Relaxed structures: CaNiGeH

Films of CaNiGeH with (100) faces were cut to different thicknesses. Each has the bulk's composition, and bare surfaces. The in-plane lattice was held at the bulk's, and all atoms relaxed.

CaNiGeH (P4/nmm), relaxed in PBEsol (Quantum ESPRESSO):
{"group": "P4/nmm", "origin": 2, "cell": {"a": 3.941, "c": 7.547}, "sites": [["Ca", "2c", 0.25, 0.25, 0.8486], ["Ge", "2c", 0.25, 0.25, 0.3371], ["H", "2a", 0.25, 0.75, 0], ["Ni", "2b", 0.25, 0.75, 0.5]]}

CaNiGeH (P4/nmm), relaxed in PBE (CP2K):
{"group": "P4/nmm", "origin": 2, "cell": {"a": 4.013, "c": 7.734}, "sites": [["Ca", "2c", 0.25, 0.25, 0.8496], ["Ge", "2c", 0.25, 0.25, 0.3391], ["H", "2a", 0.25, 0.75, 0], ["Ni", "2b", 0.25, 0.75, 0.5]]}

The (100) surface of CaNiGeH (P4/nmm), 3.9 Å film, relaxed in PBEsol (Quantum ESPRESSO):
8
Lattice="3.9415 0 0 0 7.5477 0 0 0 14.9732" pbc="T T F"
Ge 0 3.092 5.981
H 1.971 7.261 6.605
Ni 1.971 3.759 6.773
Ca 0 6.221 6.82
Ca 1.971 1.327 8.153
Ni 0 3.789 8.201
H 0 0.287 8.368
Ge 1.971 4.456 8.992

The (100) surface of CaNiGeH (P4/nmm), 3.9 Å film, relaxed in PBE (CP2K):
8
Lattice="4.0131 0 0 0 7.732 0 0 0 14.9732" pbc="T T F"
Ge 0 3.191 5.937
H 2.007 7.409 6.622
Ni 2.007 3.857 6.76
Ca 0 6.378 6.853
Ca 2.007 1.354 8.12
Ni 0 3.875 8.213
H 0 0.323 8.352
Ge 2.007 4.541 9.036

The (100) surface of CaNiGeH (P4/nmm), 5.9 Å film, relaxed in PBEsol (Quantum ESPRESSO):
12
Lattice="3.9415 0 0 0 7.5477 0 0 0 16.9464" pbc="T T F"
H 1.971 7.377 6.39
Ge 0 2.773 6.452
Ca 0 6.341 6.511
Ni 1.971 3.586 7.072
Ca 1.971 1.012 8.473
Ni 0 3.974 8.473
Ge 1.971 5.358 8.473
H 0 7.516 8.473
Ni 1.971 3.586 9.874
Ca 0 6.341 10.435
Ge 0 2.773 10.494
H 1.971 7.377 10.556

The (100) surface of CaNiGeH (P4/nmm), 5.9 Å film, relaxed in PBE (CP2K):
12
Lattice="4.0131 0 0 0 7.732 0 0 0 16.9464" pbc="T T F"
Ge 0 2.853 6.386
H 2.007 7.546 6.361
Ca 0 6.528 6.508
Ni 2.007 3.649 7.025
H 0 0.02 8.473
Ca 2.007 1.052 8.473
Ni 0 4.043 8.473
Ge 2.007 5.428 8.473
Ni 2.007 3.649 9.921
Ca 0 6.528 10.439
Ge 0 2.853 10.56
H 2.007 7.546 10.585

The (100) surface of CaNiGeH (P4/nmm), 7.9 Å film, relaxed in PBEsol (Quantum ESPRESSO):
16
Lattice="3.9415 0 0 0 7.5477 0 0 0 18.9196" pbc="T T F"
H 1.971 7.194 6.386
Ge 0 2.81 6.521
Ca 0 6.144 6.532
Ni 1.971 3.682 7.094
Ca 1.971 0.98 8.285
H 0 7.445 8.396
Ni 0 3.91 8.632
Ge 1.971 5.274 8.706
Ge 0 2.274 10.214
Ni 1.971 3.638 10.287
H 1.971 0.103 10.523
Ca 0 6.568 10.634
Ni 0 3.866 11.826
Ca 1.971 1.404 12.388
Ge 1.971 4.737 12.399
H 0 0.354 12.533

The (100) surface of CaNiGeH (P4/nmm), 7.9 Å film, relaxed in PBE (CP2K):
16
Lattice="4.0131 0 0 0 7.732 0 0 0 18.9196" pbc="T T F"
H 2.007 7.392 6.35
Ge 0 2.894 6.397
Ca 0 6.345 6.505
Ni 2.007 3.769 6.988
Ca 2.007 1.022 8.271
H 0 7.683 8.357
Ni 0 3.984 8.569
Ge 2.007 5.338 8.68
Ge 0 2.394 10.24
Ni 2.007 3.748 10.351
H 2.007 0.049 10.563
Ca 0 6.71 10.649
Ni 0 3.963 11.932
Ca 2.007 1.387 12.415
Ge 2.007 4.838 12.523
H 0 0.34 12.57
